Relaxed structures: LaS

In LaS, a fraction x of the S atoms was replaced by Se. Every composition used one cell of 8 atoms with 4 of these sites, and the atoms and the lattice relaxed.

LaS (Fm-3m), relaxed in r2SCAN+D3(BJ)-ATM:
{"group": "Fm-3m", "cell": {"a": 5.866}, "sites": [["La", "4b", 0, 0, 0.5], ["S", "4a", 0, 0, 0]]}

La4SeS3 (Pm-3m), relaxed in r2SCAN:
{"group": "Pm-3m", "cell": {"a": 5.947}, "sites": [["La", "1b", 0.5, 0.5, 0.5], ["La", "3d", 0, 0, 0.5], ["S", "3c", 0, 0.5, 0.5], ["Se", "1a", 0, 0, 0]]}

La4SeS3 (Pm-3m), relaxed in r2SCAN+D3(BJ)-ATM:
{"group": "Pm-3m", "cell": {"a": 5.924}, "sites": [["La", "1b", 0.5, 0.5, 0.5], ["La", "3d", 0, 0, 0.5], ["S", "3c", 0, 0.5, 0.5], ["Se", "1a", 0, 0, 0]]}

La2SeS (P4/mmm), relaxed in r2SCAN:
{"group": "P4/mmm", "cell": {"a": 4.244, "c": 6.003}, "sites": [["La", "1b", 0, 0, 0.5], ["La", "1c", 0.5, 0.5, 0], ["S", "1d", 0.5, 0.5, 0.5], ["Se", "1a", 0, 0, 0]]}

La2SeS (P4/mmm), relaxed in PBEsol:
{"group": "P4/mmm", "cell": {"a": 4.184, "c": 5.918}, "sites": [["La", "1b", 0, 0, 0.5], ["La", "1c", 0.5, 0.5, 0], ["S", "1d", 0.5, 0.5, 0.5], ["Se", "1a", 0, 0, 0]]}

La2SeS (P4/mmm), relaxed in r2SCAN+D3(BJ)-ATM:
{"group": "P4/mmm", "cell": {"a": 4.227, "c": 5.979}, "sites": [["La", "1b", 0, 0, 0.5], ["La", "1c", 0.5, 0.5, 0], ["S", "1d", 0.5, 0.5, 0.5], ["Se", "1a", 0, 0, 0]]}

La4Se3S (Pm-3m), relaxed in r2SCAN+D3(BJ)-ATM:
{"group": "Pm-3m", "cell": {"a": 6.031}, "sites": [["La", "1a", 0, 0, 0], ["La", "3c", 0, 0.5, 0.5], ["S", "1b", 0.5, 0.5, 0.5], ["Se", "3d", 0, 0, 0.5]]}

LaSe (Fm-3m), relaxed in r2SCAN+D3(BJ)-ATM:
{"group": "Fm-3m", "cell": {"a": 6.082}, "sites": [["La", "4b", 0, 0, 0.5], ["Se", "4a", 0, 0, 0]]}
